Relaxed structures: WMo3N2

The Mo and W atoms of WMo3N2 were arranged in different patterns on the sites that they share. All patterns used one cell of 12 atoms with 8 of these sites, and the atoms and the lattice relaxed.

WMo3N2 (Pmm2), relaxed in r2SCAN (VASP):
{"group": "Pmm2", "cell": {"a": 4.276, "b": 4.277, "c": 7.882}, "sites": [["Mo", "1a", 0, 0, 0.7647], ["Mo", "1b", 0, 0.5, 0.5162], ["Mo", "1c", 0.5, 0, 0.0164], ["Mo", "1c", 0.5, 0, 0.4844], ["Mo", "1d", 0.5, 0.5, 0.2676], ["Mo", "1d", 0.5, 0.5, 0.7346], ["N", "1a", 0, 0, 0.4985], ["N", "1b", 0, 0.5, 0.2499], ["N", "1c", 0.5, 0, 0.7497], ["N", "1d", 0.5, 0.5, 0.0008], ["W", "1a", 0, 0, 0.2333], ["W", "1b", 0, 0.5, 0.9838]]}

WMo3N2 (P-4m2), P-4m2 order with 50% unlike pairs, relaxed in r2SCAN (VASP):
{"group": "P-4m2", "cell": {"a": 4.276, "c": 7.885}, "sites": [["Mo", "2e", 0, 0, 0.235], ["Mo", "2g", 0, 0.5, 0.0179], ["Mo", "2g", 0, 0.5, 0.4834], ["N", "1b", 0.5, 0.5, 0], ["N", "1d", 0, 0, 0.5], ["N", "2g", 0, 0.5, 0.751], ["W", "2f", 0.5, 0.5, 0.2642]]}

WMo3N2 (P-4m2), P-4m2 order with 50% unlike pairs, relaxed in LDA (VASP):
{"group": "P-4m2", "cell": {"a": 4.212, "c": 7.881}, "sites": [["Mo", "2e", 0, 0, 0.2386], ["Mo", "2g", 0, 0.5, 0.0179], ["Mo", "2g", 0, 0.5, 0.4901], ["N", "1b", 0.5, 0.5, 0], ["N", "1d", 0, 0, 0.5], ["N", "2g", 0, 0.5, 0.7547], ["W", "2f", 0.5, 0.5, 0.2626]]}

WMo3N2 (Imm2), relaxed in r2SCAN (VASP):
{"group": "Imm2", "cell": {"a": 4.205, "b": 4.238, "c": 8.178}, "sites": [["Mo", "2a", 0, 0, 0.254], ["Mo", "2b", 0, 0.5, 0.4989], ["Mo", "2b", 0, 0.5, 0.9773], ["N", "2a", 0, 0, 0.5147], ["N", "2b", 0, 0.5, 0.2368], ["W", "2a", 0, 0, 0.7717]]}

WMo3N2 (Imm2), relaxed in LDA (VASP):
{"group": "Imm2", "cell": {"a": 4.169, "b": 4.191, "c": 8.07}, "sites": [["Mo", "2a", 0, 0, 0.2528], ["Mo", "2b", 0, 0.5, 0.4999], ["Mo", "2b", 0, 0.5, 0.9805], ["N", "2a", 0, 0, 0.5121], ["N", "2b", 0, 0.5, 0.239], ["W", "2a", 0, 0, 0.7692]]}

WMo3N2 (P-4m2), P-4m2 order with 33% unlike pairs, relaxed in r2SCAN (VASP):
{"group": "P-4m2", "cell": {"a": 4.276, "c": 7.888}, "sites": [["Mo", "2e", 0, 0, 0.2334], ["Mo", "2f", 0.5, 0.5, 0.2676], ["Mo", "2g", 0, 0.5, 0.4868], ["N", "1b", 0.5, 0.5, 0], ["N", "1d", 0, 0, 0.5], ["N", "2g", 0, 0.5, 0.7514], ["W", "2g", 0, 0.5, 0.016]]}

WMo3N2 (P-4m2), P-4m2 order with 33% unlike pairs, relaxed in LDA (VASP):
{"group": "P-4m2", "cell": {"a": 4.208, "c": 7.903}, "sites": [["Mo", "2e", 0, 0, 0.238], ["Mo", "2f", 0.5, 0.5, 0.2648], ["Mo", "2g", 0, 0.5, 0.4947], ["N", "1b", 0.5, 0.5, 0], ["N", "1d", 0, 0, 0.5], ["N", "2g", 0, 0.5, 0.7559], ["W", "2g", 0, 0.5, 0.0174]]}
